Relaxed structures: InGa3AlN5

A uniaxial stress strained InGa3AlN5 along [100]. Positive strain is tensile. Indices refer to the conventional cell of the ordered crystal (Cm). The atoms and the rest of the lattice relaxed, so that the only stress is the imposed one.

InGa3AlN5 (Cm), +1% uniaxial strain along [100], relaxed in PBE (VASP):
{"group": "Cm", "cell": {"a": 10.945, "b": 3.254, "c": 8.014, "beta": 120.0}, "sites": [["Al", "2a", 0.3043, 0.5, 0.2045], ["Ga", "2a", 0.1032, 0.5, 0.4089], ["Ga", "2a", 0.1947, 0, 0.7981], ["Ga", "2a", 0.3946, 0, 0.5844], ["In", "2a", 0.4993, 0.5, 0.0002], ["N", "2a", 0.1227, 0.5, 0.179], ["N", "2a", 0.2027, 0, 0.557], ["N", "2a", 0.2852, 0.5, 0.9537], ["N", "2a", 0.3993, 0, 0.3378], ["N", "2a", 0.494, 0.5, 0.7264]]}

InGa3AlN5 (Cm), +2% uniaxial strain along [100], relaxed in PBE (VASP):
{"group": "Cm", "cell": {"a": 11.053, "b": 3.253, "c": 8.025, "beta": 120.46}, "sites": [["Al", "2a", 0.304, 0.5, 0.2044], ["Ga", "2a", 0.1031, 0.5, 0.4086], ["Ga", "2a", 0.1942, 0, 0.798], ["Ga", "2a", 0.3944, 0, 0.5842], ["In", "2a", 0.4986, 0.5, 0.9999], ["N", "2a", 0.1232, 0.5, 0.1791], ["N", "2a", 0.2031, 0, 0.5573], ["N", "2a", 0.2856, 0.5, 0.9538], ["N", "2a", 0.3996, 0, 0.3379], ["N", "2a", 0.4943, 0.5, 0.7267]]}

InGa3AlN5 (Cm), +3% uniaxial strain along [100], relaxed in PBE (VASP):
{"group": "Cm", "cell": {"a": 11.162, "b": 3.252, "c": 8.036, "beta": 120.93}, "sites": [["Al", "2a", 0.3037, 0.5, 0.2043], ["Ga", "2a", 0.103, 0.5, 0.4084], ["Ga", "2a", 0.1938, 0, 0.7978], ["Ga", "2a", 0.3942, 0, 0.5841], ["In", "2a", 0.4979, 0.5, 0.9996], ["N", "2a", 0.1237, 0.5, 0.1793], ["N", "2a", 0.2034, 0, 0.5576], ["N", "2a", 0.2859, 0.5, 0.9539], ["N", "2a", 0.3998, 0, 0.3381], ["N", "2a", 0.4946, 0.5, 0.727]]}

InGa3AlN5 (Cm), +3% uniaxial strain along [100], other dimensions held, relaxed in PBE (VASP):
{"group": "Cm", "cell": {"a": 11.162, "b": 3.256, "c": 8.065, "beta": 120.27}, "sites": [["Al", "2a", 0.1964, 0, 0.7959], ["Ga", "2a", 0.1054, 0.5, 0.4154], ["Ga", "2a", 0.306, 0.5, 0.2022], ["Ga", "2a", 0.397, 0, 0.5917], ["In", "2a", 0.0017, 0, 0], ["N", "2a", 0.0053, 0, 0.2728], ["N", "2a", 0.1004, 0.5, 0.6619], ["N", "2a", 0.2142, 0, 0.0461], ["N", "2a", 0.2969, 0.5, 0.4428], ["N", "2a", 0.3768, 0, 0.8212]]}
